Relaxed structures: TiRuSi

Films of TiRuSi with (100) faces were cut to different thicknesses. Each has the bulk's composition, and bare surfaces. The in-plane lattice was held at the bulk's, and all atoms relaxed.

The (100) surface of TiRuSi (Pnma), 6.0 Å film, relaxed in r2SCAN:
12
Lattice="3.9779 0 0 0 7.1084 0 0 0 18.7233" pbc="T T F"
Si 0.994 0.531 6.729
Ru 2.983 6.571 7.396
Ti 2.983 2.062 7.481
Ti 0.994 5.245 8.167
Si 0.994 2.837 8.932
Ru 0.994 0.524 9.265
Ru 2.983 4.079 9.458
Si 2.983 6.391 9.791
Ti 2.983 1.691 10.556
Ti 0.994 5.616 11.242
Ru 0.994 3.017 11.328
Si 2.983 4.086 11.994

The (100) surface of TiRuSi (Pnma), 6.0 Å film, relaxed in PBEsol:
12
Lattice="3.9268 0 0 0 7.1798 0 0 0 18.7233" pbc="T T F"
Si 0.982 0.539 6.743
Ru 2.945 6.617 7.412
Ti 2.945 2.074 7.488
Ti 0.982 5.302 8.211
Si 0.982 2.872 8.908
Ru 0.982 0.544 9.257
Ru 2.945 4.134 9.466
Si 2.945 6.462 9.816
Ti 2.945 1.712 10.512
Ti 0.982 5.664 11.236
Ru 0.982 3.027 11.311
Si 2.945 4.129 11.98

The (100) surface of TiRuSi (Pnma), 9.0 Å film, relaxed in r2SCAN:
18
Lattice="3.9779 0 0 0 7.1084 0 0 0 21.7379" pbc="T T F"
Si 0.994 0.517 6.278
Ru 2.983 6.522 6.88
Ti 2.983 1.838 7.891
Ti 0.994 4.966 8.069
Ru 0.994 0.442 8.679
Si 2.983 6.274 9.253
Si 0.994 2.68 9.535
Ru 2.983 3.929 9.805
Ti 2.983 1.297 10.773
Ti 0.994 5.812 10.965
Ru 0.994 3.18 11.933
Si 2.983 4.428 12.202
Si 0.994 0.834 12.485
Ru 2.983 6.667 13.059
Ti 2.983 2.143 13.669
Ti 0.994 5.27 13.847
Ru 0.994 0.587 14.858
Si 2.983 6.591 15.46

The (100) surface of TiRuSi (Pnma), 9.0 Å film, relaxed in PBEsol:
18
Lattice="3.9268 0 0 0 7.1798 0 0 0 21.7379" pbc="T T F"
Si 0.982 0.522 6.309
Ru 2.945 6.56 6.927
Ti 2.945 1.847 7.889
Ti 0.982 4.996 8.125
Ru 0.982 0.44 8.706
Si 2.945 6.332 9.29
Si 0.982 2.683 9.541
Ru 2.945 3.973 9.799
Ti 2.945 1.303 10.753
Ti 0.982 5.877 10.984
Ru 0.982 3.207 11.938
Si 2.945 4.497 12.197
Si 0.982 0.848 12.448
Ru 2.945 6.739 13.032
Ti 2.945 2.184 13.613
Ti 0.982 5.333 13.849
Ru 0.982 0.62 14.811
Si 2.945 6.658 15.429

The (100) surface of TiRuSi (Pnma), 12.1 Å film, relaxed in r2SCAN:
24
Lattice="3.9779 0 0 0 7.1084 0 0 0 24.7524" pbc="T T F"
Si 0.994 0.283 6.296
Ru 2.983 6.367 7.028
Ti 2.983 1.867 7.8
Ti 0.994 5.046 8.151
Ru 0.994 0.503 8.678
Si 0.994 2.721 9.423
Si 2.983 6.467 9.403
Ru 2.983 4.068 9.585
Ti 2.983 1.506 10.836
Ti 0.994 5.998 11.044
Ru 0.994 3.263 11.716
Si 2.983 4.56 12.088
Si 0.994 1.006 12.665
Ru 2.983 6.817 13.037
Ti 2.983 2.444 13.709
Ti 0.994 5.06 13.916
Ru 0.994 0.514 15.168
Si 0.994 2.913 15.349
Si 2.983 6.275 15.329
Ru 2.983 4.057 16.074
Ti 2.983 1.492 16.601
Ti 0.994 5.421 16.952
Ru 0.994 2.813 17.725
Si 2.983 3.837 18.456

The (100) surface of TiRuSi (Pnma), 12.1 Å film, relaxed in PBEsol:
24
Lattice="3.9268 0 0 0 7.1798 0 0 0 24.7524" pbc="T T F"
Si 0.982 0.399 6.345
Ru 2.945 6.481 7.041
Ti 2.945 1.888 7.826
Ti 0.982 5.087 8.191
Ru 0.982 0.492 8.731
Si 0.982 2.733 9.443
Si 2.945 6.496 9.419
Ru 2.945 4.097 9.645
Ti 2.945 1.492 10.825
Ti 0.982 6.037 11.071
Ru 0.982 3.278 11.746
Si 2.945 4.599 12.114
Si 0.982 1.009 12.639
Ru 2.945 6.868 13.007
Ti 2.945 2.447 13.682
Ti 0.982 5.082 13.928
Ru 0.982 0.507 15.107
Si 0.982 2.906 15.334
Si 2.945 6.323 15.309
Ru 2.945 4.082 16.022
Ti 2.945 1.497 16.562
Ti 0.982 5.478 16.927
Ru 0.982 2.891 17.711
Si 2.945 3.989 18.408

The (100) surface of TiRuSi (Pnma), 12.1 Å film, relaxed in r2SCAN+SOC:
24
Lattice="3.9748 0 0 0 7.1134 0 0 0 24.7524" pbc="T T F"
Si 0.994 0.311 6.295
Ru 2.981 6.389 7.015
Ti 2.981 1.872 7.8
Ti 0.994 5.048 8.146
Ru 0.994 0.5 8.68
Si 0.994 2.721 9.423
Si 2.981 6.464 9.394
Ru 2.981 4.066 9.598
Ti 2.981 1.501 10.833
Ti 0.994 5.993 11.042
Ru 0.994 3.258 11.72
Si 2.981 4.558 12.091
Si 0.994 1.001 12.661
Ru 2.981 6.815 13.032
Ti 2.981 2.437 13.711
Ti 0.994 5.058 13.92
Ru 0.994 0.509 15.155
Si 2.981 6.278 15.33
Si 0.994 2.907 15.358
Ru 2.981 4.056 16.073
Ti 2.981 1.491 16.607
Ti 0.994 5.429 16.953
Ru 0.994 2.832 17.737
Si 2.981 3.868 18.457
